Relaxed structures: Mg4SnSiO8

One point defect at a time was put into Mg4SnSiO8: O vacancy (site 2 of 4); O vacancy (site 4 of 4); Li interstitial. The perfect cell has 42 atoms. Its lattice was held, and the atoms relaxed.

Mg4SnSiO8 (P3m1), relaxed in r2SCAN+D3(BJ)-ATM:
{"group": "P3m1", "cell": {"a": 5.998, "c": 5.01}, "sites": [["Mg", "1a", 0, 0, 0.9678], ["Mg", "3d", 0.5039, 0.0078, 0.5083], ["O", "1b", "1/3", "2/3", 0.3321], ["O", "1c", "2/3", "1/3", 0.7449], ["O", "3d", 0.1714, 0.3427, 0.7516], ["O", "3d", 0.3805, 0.1902, 0.216], ["Si", "1c", "2/3", "1/3", 0.0725], ["Sn", "1b", "1/3", "2/3", 0.955]]}

A neutral O vacancy (site 4 of 4) in Mg4SnSiO8 (P3m1), 42-atom cell, relaxed in r2SCAN:
41
Lattice="3.0122 -5.2173 -5.0161 -6.0244 0 -5.0161 3.0122 5.2173 -5.0161" pbc="T T T"
Mg -1.437 2.319 -12.56
O -1.574 -0.891 -11.269
O 1.581 -0.89 -11.289
O 0.003 1.824 -11.253
Mg 0.028 0.062 -10.215
Mg 5.862 0.064 -10.021
Si -0.025 -3.445 -9.655
Si 3.005 1.698 -9.671
Si -3.012 1.766 -9.685
O 4.293 0.892 -8.961
O -1.686 1.062 -8.978
O -3.042 3.259 -8.958
O -1.326 -4.187 -8.938
O -0.033 -1.959 -8.939
O 1.739 0.945 -8.942
O 0.055 3.492 -8.47
O 3.008 -1.782 -8.37
O -3.046 -1.7 -8.31
Mg 1.552 2.616 -7.558
Mg 1.461 -2.641 -7.472
Mg 2.921 -0.008 -7.477
Mg -2.667 0.096 -7.531
Mg -4.498 2.54 -7.46
Mg -1.503 2.683 -7.537
Mg -1.487 -2.625 -7.363
O 0.02 -3.516 -6.289
O -2.999 1.738 -6.294
O 3.023 1.742 -6.313
O 0.002 1.78 -6.3
O 1.491 4.305 -6.251
O 3.006 -3.438 -6.195
O -1.559 -0.919 -6.213
O 1.538 -0.922 -6.249
Sn -3.363 -1.525 -5.365
Sn 0.012 3.443 -5.253
Sn 3.009 -1.722 -5.202
Mg -0.036 -0.028 -5.204
O 0.098 -2.064 -3.902
O -1.742 1.04 -3.918
O 1.761 0.993 -3.932
Mg -2.97 0.016 -2.503

A neutral O vacancy (site 4 of 4) in Mg4SnSiO8 (P3m1), 42-atom cell, relaxed in PBEsol:
41
Lattice="3.0155 -5.2229 -5.0255 -6.0309 0 -5.0255 3.0155 5.2229 -5.0255" pbc="T T T"
Mg -1.439 2.318 -12.586
O -1.573 -0.89 -11.291
O 1.581 -0.889 -11.305
O 0.003 1.823 -11.275
Mg 0.027 0.063 -10.225
Mg 5.873 0.064 -10.032
Si -0.029 -3.452 -9.679
Si 3.006 1.698 -9.693
Si -3.012 1.772 -9.709
O -1.337 -4.204 -8.963
O -0.043 -1.96 -8.954
O 1.733 0.944 -8.959
O 4.297 0.885 -8.977
O -1.678 1.065 -8.999
O -3.039 3.274 -8.979
O 0.057 3.496 -8.478
O 3.01 -1.785 -8.38
O -3.055 -1.697 -8.316
Mg 1.557 2.618 -7.571
Mg 1.46 -2.645 -7.486
Mg 2.922 -0.007 -7.49
Mg -2.664 0.1 -7.548
Mg -4.503 2.541 -7.473
Mg -1.504 2.69 -7.549
Mg -1.491 -2.627 -7.377
O 0.019 -3.522 -6.31
O 1.535 -0.922 -6.26
O -3.002 1.739 -6.316
O 3.027 1.747 -6.336
O 0.003 1.776 -6.312
O 1.501 4.312 -6.263
O 3.008 -3.446 -6.207
O -1.559 -0.918 -6.224
Sn -3.368 -1.526 -5.37
Sn 0.018 3.446 -5.26
Sn 3.012 -1.724 -5.208
Mg -0.037 -0.028 -5.204
O 0.1 -2.061 -3.912
O -1.74 1.037 -3.926
O 1.762 0.997 -3.94
Mg -2.973 0.015 -2.507

A neutral O vacancy (site 4 of 4) in Mg4SnSiO8 (P3m1), 42-atom cell, relaxed in r2SCAN+D3(BJ)-ATM:
41
Lattice="2.9992 -5.1948 -5.0098 -5.9984 0 -5.0098 2.9992 5.1948 -5.0098" pbc="T T T"
Mg -1.431 2.309 -12.544
O -1.562 -0.885 -11.257
O 1.572 -0.883 -11.275
O 0.002 1.814 -11.237
Mg 0.027 0.06 -10.192
Mg 5.847 0.06 -10.008
Si 2.99 1.693 -9.661
Si -3.001 1.755 -9.675
Si -0.024 -3.428 -9.644
O 4.276 0.886 -8.951
O -1.676 1.053 -8.969
O -1.324 -4.17 -8.928
O -0.033 -1.943 -8.929
O 1.725 0.94 -8.932
O -3.031 3.247 -8.947
O 0.053 3.477 -8.462
O 2.994 -1.774 -8.36
O -3.033 -1.693 -8.297
Mg 1.455 -2.629 -7.461
Mg 2.908 -0.007 -7.467
Mg -2.654 0.095 -7.519
Mg -4.478 2.529 -7.451
Mg 1.544 2.604 -7.549
Mg -1.497 2.673 -7.526
Mg -1.482 -2.614 -7.352
O 0.02 -3.5 -6.283
O -2.985 1.732 -6.288
O 3.008 1.734 -6.308
O 0.002 1.768 -6.294
O 2.995 -3.428 -6.19
O -1.551 -0.915 -6.202
O 1.529 -0.918 -6.241
O 1.492 4.288 -6.247
Sn -3.355 -1.516 -5.359
Sn 2.998 -1.715 -5.194
Mg -0.035 -0.029 -5.182
Sn 0.015 3.429 -5.246
O 0.097 -2.047 -3.899
O -1.728 1.034 -3.914
O 1.746 0.984 -3.929
Mg -2.956 0.016 -2.5

A neutral Li interstitial in Mg4SnSiO8 (P3m1), 42-atom cell, relaxed in r2SCAN:
{"group": "R3", "cell": {"a": 10.435, "c": 15.048}, "sites": [["Li", "3a", 0, 0, 0.1684], ["Mg", "3a", 0, 0, 0.359], ["Mg", "3a", 0, 0, 0.6792], ["Mg", "3a", 0, 0, 0.9979], ["Mg", "9b", 0, 0.5024, 0.163], ["Mg", "9b", 0.0056, 0.5073, 0.497], ["Mg", "9b", 0.1657, 0.8271, 0.1655], ["O", "9b", 0.0001, 0.807, 0.5935], ["O", "9b", 0.0006, 0.6692, 0.4176], ["O", "9b", 0.0007, 0.3347, 0.5555], ["O", "9b", 0.0018, 0.1725, 0.7494], ["O", "9b", 0.0022, 0.8114, 0.9286], ["O", "9b", 0.1455, 0.6678, 0.9254], ["O", "9b", 0.1609, 0.4926, 0.0844], ["O", "9b", 0.1627, 0.0006, 0.0878], ["Si", "9b", 0.0025, 0.6671, 0.9752], ["Sn", "9b", 0.0077, 0.3405, 0.6827]]}

A neutral Li interstitial in Mg4SnSiO8 (P3m1), 42-atom cell, relaxed in PBEsol:
{"group": "R3", "cell": {"a": 10.446, "c": 15.077}, "sites": [["Li", "3a", 0, 0, 0.1684], ["Mg", "3a", 0, 0, 0.3581], ["Mg", "3a", 0, 0, 0.6783], ["Mg", "3a", 0, 0, 0.9975], ["Mg", "9b", 0.0055, 0.5074, 0.4969], ["Mg", "9b", 0.1642, 0.8308, 0.4963], ["Mg", "9b", 0.1655, 0.8271, 0.1656], ["O", "9b", 0, 0.8075, 0.5936], ["O", "9b", 0.0005, 0.6692, 0.4181], ["O", "9b", 0.0007, 0.3349, 0.5553], ["O", "9b", 0.0018, 0.1722, 0.7493], ["O", "9b", 0.0023, 0.8119, 0.9286], ["O", "9b", 0.1463, 0.6679, 0.9255], ["O", "9b", 0.1612, 0.4928, 0.0845], ["O", "9b", 0.1623, 0.0006, 0.0879], ["Si", "9b", 0.0027, 0.6671, 0.9755], ["Sn", "9b", 0.0078, 0.3406, 0.6826]]}

A neutral Li interstitial in Mg4SnSiO8 (P3m1), 42-atom cell, relaxed in r2SCAN+D3(BJ)-ATM:
{"group": "R3", "cell": {"a": 10.39, "c": 15.029}, "sites": [["Li", "3a", 0, 0, 0.1683], ["Mg", "3a", 0, 0, 0.3578], ["Mg", "3a", 0, 0, 0.6783], ["Mg", "3a", 0, 0, 0.9979], ["Mg", "9b", 0, 0.5024, 0.163], ["Mg", "9b", 0.0057, 0.5073, 0.497], ["Mg", "9b", 0.1658, 0.8271, 0.1654], ["O", "9b", 0.0005, 0.6692, 0.4177], ["O", "9b", 0.0007, 0.3348, 0.5554], ["O", "9b", 0.0017, 0.172, 0.7494], ["O", "9b", 0.0022, 0.8116, 0.9287], ["O", "9b", 0.141, 0.6668, 0.2604], ["O", "9b", 0.1461, 0.6677, 0.9255], ["O", "9b", 0.1612, 0.493, 0.0844], ["O", "9b", 0.1624, 0.0006, 0.088], ["Si", "9b", 0.0026, 0.6669, 0.9754], ["Sn", "9b", 0.0078, 0.3404, 0.6826]]}
